Orthorhombic Y2Ga6As7N from first principles

This crystal was built from InGa3N4 (Pmm2; itself made from GaN by substitution) by replacing In by Y, then replacing 87.5% of the N by As in an ordered pattern.

Method
VASP relaxed the cell in r2SCAN, with PBE PAW potentials (N, Ga_d, As, Y_sv), a 520 eV cutoff, Gaussian smearing of 0.1 eV. A copy was also relaxed with PBEsol (VASP) and the machine-learned potential PET-MAD-S 1.6.

Computing times, on virtual CPUs of a shared Intel Xeon server
Method | k-points | One run
r2SCAN (VASP) | 6×6×5 | 3.3 min on 16 CPUs
PBEsol (VASP) | 6×6×5 | 4.2 min on 6 CPUs
mBEEF (VASP) | 6×6×5 | 8.8 min on 6 CPUs
PET-MAD-S 1.6 | n/a | under 1 s on 1 CPU
One run is the wall time to compute the 16-atom cell from scratch, at fixed geometry with those k-points, plus any analysis of its bands, orbitals and charges, which differs between methods.

The cell's proportions changed by 56% as it relaxed. A machine-learned potential finds that this structure, once disturbed, distorts and gains at least 25 meV per atom. The density of states is a broadened average over interpolated bands, and can be 20% or more from the value at the Fermi level itself.

Structure
The crystal is orthorhombic, Amm2 (No. 38), with a = 9.873 Å, b = 8.141 Å, c = 8.748 Å. Its sites are As 8f (0.283, 0.236, 0.372), 2b (1/2, 0, 0.685), 2a (0, 0, 0.554), 2a (0, 0, 0.046); N 2b (1/2, 0, 0.116); Ga 4c (0.345, 0, 0.976), 4c (0.274, 0, 0.546), 4e (1/2, 0.193, 0.249); Y 4d (0, 0.246, 0.285).

Stability
At 0 K, PET-MAD-S 1.6 finds it unstable, with imaginary vibration at the zone centre (down to 89i cm⁻¹).

Properties
Property | Method and value
Formation energy (eV/atom) | r2SCAN gives −0.488, PBEsol gives −0.371, PET-MAD-S 1.6 gives −0.481
Volume per atom (Å³) | r2SCAN gives 21.97, PBEsol gives 21.31, PET-MAD-S 1.6 gives 21.86
Density of states within 0.4 eV of E_F (states/eV per atom) | r2SCAN gives 0.14, PBEsol gives 0.22

It has no band gap in r2SCAN.